Relaxed structures: HfS2

Biaxial strain was applied to HfS2 in the (0001) plane. Positive strain is tensile. The atoms and the rest of the lattice relaxed, so that the only stress is the imposed one.

HfS2 (P-3m1), -1.5% biaxial strain in the (0001) plane, relaxed in PBE+D3(BJ) (VASP):
{"group": "P-3m1", "cell": {"a": 3.544, "c": 5.786}, "sites": [["Hf", "1a", 0, 0, 0], ["S", "2d", "1/3", "2/3", 0.2555]]}

HfS2 (P-3m1), +1.5% biaxial strain in the (0001) plane, relaxed in PBE+D3(BJ) (VASP):
{"group": "P-3m1", "cell": {"a": 3.652, "c": 5.722}, "sites": [["Hf", "1a", 0, 0, 0], ["S", "2d", "1/3", "2/3", 0.2498]]}

HfS2 (P-3m1), +3% biaxial strain in the (0001) plane, relaxed in PBE+D3(BJ) (VASP):
{"group": "P-3m1", "cell": {"a": 3.706, "c": 5.683}, "sites": [["Hf", "1a", 0, 0, 0], ["S", "2d", "1/3", "2/3", 0.247]]}

HfS2 (P-3m1), +3% biaxial strain in the (0001) plane, other dimensions held, relaxed in PBE+D3(BJ) (VASP):
{"group": "P-3m1", "cell": {"a": 3.706, "c": 5.755}, "sites": [["Hf", "1a", 0, 0, 0], ["S", "2d", "1/3", "2/3", 0.2443]]}
